Relaxed structures: Y2PdGe

In Y2PdGe, every Ge atom was replaced by Ga or Sn. Each began in the structure of Y2PdGe, and the atoms and the lattice relaxed within its symmetry.

Y2PdGe (Amm2), relaxed in LDA (VASP):
{"group": "Amm2", "cell": {"a": 4.21, "b": 3.844, "c": 10.645}, "sites": [["Ge", "2b", 0.5, 0, 0.5585], ["Pd", "2a", 0, 0, 0.719], ["Y", "2a", 0, 0, 0.0004], ["Y", "2b", 0.5, 0, 0.2796]]}

Y2PdGe (Amm2), relaxed in SCAN (VASP):
{"group": "Amm2", "cell": {"a": 4.266, "b": 3.923, "c": 10.791}, "sites": [["Ge", "2b", 0.5, 0, 0.5596], ["Pd", "2a", 0, 0, 0.7175], ["Y", "2a", 0, 0, 0.0011], ["Y", "2b", 0.5, 0, 0.2793]]}

Y2PdGe (Amm2), relaxed in OFR2 (VASP):
{"group": "Amm2", "cell": {"a": 4.251, "b": 3.895, "c": 10.763}, "sites": [["Ge", "2b", 0.5, 0, 0.5581], ["Pd", "2a", 0, 0, 0.7197], ["Y", "2a", 0, 0, 0.0011], ["Y", "2b", 0.5, 0, 0.2787]]}

Y2PdGe (Amm2), relaxed in HSE06 (our DFT code):
{"group": "Amm2", "cell": {"a": 4.311, "b": 3.909, "c": 10.872}, "sites": [["Ge", "2b", 0.5, 0, 0.5587], ["Pd", "2a", 0, 0, 0.7176], ["Y", "2a", 0, 0, 0.0022], ["Y", "2b", 0.5, 0, 0.2791]]}

Y2PdGe (Amm2), relaxed in vdW-DF (SIESTA):
{"group": "Amm2", "cell": {"a": 4.374, "b": 3.965, "c": 11.026}, "sites": [["Ge", "2b", 0.5, 0, 0.5531], ["Pd", "2a", 0, 0, 0.7246], ["Y", "2a", 0, 0, 0.0015], ["Y", "2b", 0.5, 0, 0.2783]]}

Y2PdGa (Amm2), relaxed in PBEsol (our DFT code):
{"group": "Amm2", "cell": {"a": 4.41, "b": 3.731, "c": 10.838}, "sites": [["Ga", "2b", 0.5, 0, 0.5631], ["Pd", "2a", 0, 0, 0.7136], ["Y", "2a", 0, 0, 0.9985], ["Y", "2b", 0.5, 0, 0.2823]]}

Y2PdGa (Amm2), relaxed in LDA (VASP):
{"group": "Amm2", "cell": {"a": 4.355, "b": 3.706, "c": 10.697}, "sites": [["Ga", "2b", 0.5, 0, 0.5629], ["Pd", "2a", 0, 0, 0.7145], ["Y", "2a", 0, 0, 0.9981], ["Y", "2b", 0.5, 0, 0.2821]]}

Y2PdGa (Amm2), relaxed in SCAN (VASP):
{"group": "Amm2", "cell": {"a": 4.431, "b": 3.789, "c": 10.871}, "sites": [["Ga", "2b", 0.5, 0, 0.5633], ["Pd", "2a", 0, 0, 0.7129], ["Y", "2a", 0, 0, 0.0001], ["Y", "2b", 0.5, 0, 0.2812]]}

Y2PdGa (Amm2), relaxed in OFR2 (VASP):
{"group": "Amm2", "cell": {"a": 4.408, "b": 3.75, "c": 10.865}, "sites": [["Ga", "2b", 0.5, 0, 0.5624], ["Pd", "2a", 0, 0, 0.7144], ["Y", "2a", 0, 0, 0.9994], ["Y", "2b", 0.5, 0, 0.2812]]}

Y2PdGa (Amm2), relaxed in HSE06 (our DFT code):
{"group": "Amm2", "cell": {"a": 4.495, "b": 3.742, "c": 11.056}, "sites": [["Ga", "2b", 0.5, 0, 0.5628], ["Pd", "2a", 0, 0, 0.7123], ["Y", "2a", 0, 0, 0.0006], ["Y", "2b", 0.5, 0, 0.2818]]}

Y2PdGa (Amm2), relaxed in vdW-DF (SIESTA):
{"group": "Amm2", "cell": {"a": 4.534, "b": 3.824, "c": 11.115}, "sites": [["Ga", "2b", 0.5, 0, 0.5577], ["Pd", "2a", 0, 0, 0.7192], ["Y", "2a", 0, 0, 0.9992], ["Y", "2b", 0.5, 0, 0.2814]]}

Y2PdSn (Amm2), relaxed in PBEsol (our DFT code):
{"group": "Amm2", "cell": {"a": 4.419, "b": 3.959, "c": 11.093}, "sites": [["Pd", "2a", 0, 0, 0.7222], ["Sn", "2b", 0.5, 0, 0.5613], ["Y", "2a", 0, 0, 0.9933], ["Y", "2b", 0.5, 0, 0.2807]]}

Y2PdSn (Amm2), relaxed in LDA (VASP):
{"group": "Amm2", "cell": {"a": 4.367, "b": 3.931, "c": 11.011}, "sites": [["Pd", "2a", 0, 0, 0.7232], ["Sn", "2b", 0.5, 0, 0.5613], ["Y", "2a", 0, 0, 0.9924], ["Y", "2b", 0.5, 0, 0.2806]]}

Y2PdSn (Amm2), relaxed in SCAN (VASP):
{"group": "Amm2", "cell": {"a": 4.438, "b": 4.008, "c": 11.157}, "sites": [["Pd", "2a", 0, 0, 0.7219], ["Sn", "2b", 0.5, 0, 0.5615], ["Y", "2a", 0, 0, 0.9941], ["Y", "2b", 0.5, 0, 0.2799]]}

Y2PdSn (Amm2), relaxed in OFR2 (VASP):
{"group": "Amm2", "cell": {"a": 4.402, "b": 4.009, "c": 11.118}, "sites": [["Pd", "2a", 0, 0, 0.7238], ["Sn", "2b", 0.5, 0, 0.5604], ["Y", "2a", 0, 0, 0.9941], ["Y", "2b", 0.5, 0, 0.2792]]}

Y2PdSn (Amm2), relaxed in HSE06 (our DFT code):
{"group": "Amm2", "cell": {"a": 4.503, "b": 3.995, "c": 11.197}, "sites": [["Pd", "2a", 0, 0, 0.7204], ["Sn", "2b", 0.5, 0, 0.5609], ["Y", "2a", 0, 0, 0.996], ["Y", "2b", 0.5, 0, 0.2802]]}

Y2PdSn (Amm2), relaxed in vdW-DF (SIESTA):
{"group": "Amm2", "cell": {"a": 4.515, "b": 4.081, "c": 11.405}, "sites": [["Pd", "2a", 0, 0, 0.729], ["Sn", "2b", 0.5, 0, 0.5565], ["Y", "2a", 0, 0, 0.9934], ["Y", "2b", 0.5, 0, 0.2786]]}

Y2PdSn (Amm2), held on the lattice of Y2PdGe, relaxed in r2SCAN (our DFT code):
{"group": "Amm2", "cell": {"a": 4.29, "b": 3.924, "c": 10.864}, "sites": [["Pd", "2a", 0, 0, 0.7247], ["Sn", "2b", 0.5, 0, 0.5598], ["Y", "2a", 0, 0, 0.9926], ["Y", "2b", 0.5, 0, 0.2804]]}

Y2PdSn (Amm2), held on the lattice of Y2PdGe, relaxed in PBEsol (our DFT code):
{"group": "Amm2", "cell": {"a": 4.249, "b": 3.879, "c": 10.733}, "sites": [["Pd", "2a", 0, 0, 0.724], ["Sn", "2b", 0.5, 0, 0.5607], ["Y", "2a", 0, 0, 0.991], ["Y", "2b", 0.5, 0, 0.2818]]}

Y2PdSn (Amm2), held on the lattice of Y2PdGe, relaxed in LDA (VASP):
{"group": "Amm2", "cell": {"a": 4.21, "b": 3.844, "c": 10.645}, "sites": [["Pd", "2a", 0, 0, 0.7246], ["Sn", "2b", 0.5, 0, 0.5607], ["Y", "2a", 0, 0, 0.9902], ["Y", "2b", 0.5, 0, 0.2819]]}

Y2PdSn (Amm2), held on the lattice of Y2PdGe, relaxed in SCAN (VASP):
{"group": "Amm2", "cell": {"a": 4.266, "b": 3.923, "c": 10.792}, "sites": [["Pd", "2a", 0, 0, 0.7236], ["Sn", "2b", 0.5, 0, 0.5608], ["Y", "2a", 0, 0, 0.992], ["Y", "2b", 0.5, 0, 0.2812]]}

Y2PdSn (Amm2), held on the lattice of Y2PdGe, relaxed in OFR2 (VASP):
{"group": "Amm2", "cell": {"a": 4.251, "b": 3.895, "c": 10.764}, "sites": [["Pd", "2a", 0, 0, 0.7248], ["Sn", "2b", 0.5, 0, 0.5598], ["Y", "2a", 0, 0, 0.9922], ["Y", "2b", 0.5, 0, 0.2806]]}

Y2PdSn (Amm2), held on the lattice of Y2PdGe, relaxed in HSE06 (our DFT code):
{"group": "Amm2", "cell": {"a": 4.309, "b": 3.91, "c": 10.873}, "sites": [["Pd", "2a", 0, 0, 0.7228], ["Sn", "2b", 0.5, 0, 0.5604], ["Y", "2a", 0, 0, 0.993], ["Y", "2b", 0.5, 0, 0.2813]]}

Y2PdSn (Amm2), held on the lattice of Y2PdGe, relaxed in vdW-DF (SIESTA):
{"group": "Amm2", "cell": {"a": 4.373, "b": 3.966, "c": 11.027}, "sites": [["Pd", "2a", 0, 0, 0.7281], ["Sn", "2b", 0.5, 0, 0.5568], ["Y", "2a", 0, 0, 0.9924], ["Y", "2b", 0.5, 0, 0.2802]]}
